Monoclinic CrAlB3 from first principles

The starting structure is that of CrB4 (Immm), with 1/4 of the B replaced by Al in one ordered arrangement.

Method
Structure relaxed by PBEsol in the program Quantum ESPRESSO. Relaxed separately: the machine-learned potential PET-OMat-S.

Computing times, on virtual CPUs of a shared server
Method | k-points | One run
PBEsol (Quantum ESPRESSO) | 13×13×9 | 2.6 min on 8 CPUs
r2SCAN (GPAW) | 13×13×9 | not given
PET-OMat-S | n/a | under 1 s on 1 CPU
One run is the wall time to compute the 5-atom cell from scratch, at fixed geometry with those k-points, plus any analysis of its bands, orbitals and charges, which differs between methods.

The density of states is a broadened average over interpolated bands, and can be 20% or more from the value at the Fermi level itself. The orbitals' densities at the program's own Fermi level add up to more than the PBEsol density of states. Two such values in three are over 10% too low, and some by half. The properties listed below are for a state with no moment on Cr.

Properties
Property | PBEsol | PET-OMat-S
Formation energy (eV/atom) | −0.124 | −0.096
Volume per atom (Å³) | 8.96 | 9.12
Bulk modulus (GPa) | n/a | 212
Density of states at E_F (states/eV per atom) | 0.17 | n/a

It has no band gap in PBEsol, and the states at the Fermi level are mainly Cr d.

Stability
At 0 K, PET-OMat-S finds no imaginary vibration in a supercell of 40 atoms.

Structure
Monoclinic, Cm (No. 8), with a = 7.315 Å, b = 2.940 Å, c = 4.749 Å, β = 118.7°
B 2a (0.331, 0, 0.081), 2a (0.695, 0, 0.857), 2a (0.588, 0, 0.416)
Al 2a (0.348, 0, 0.580)
Cr 2a (0.038, 0, 0.066)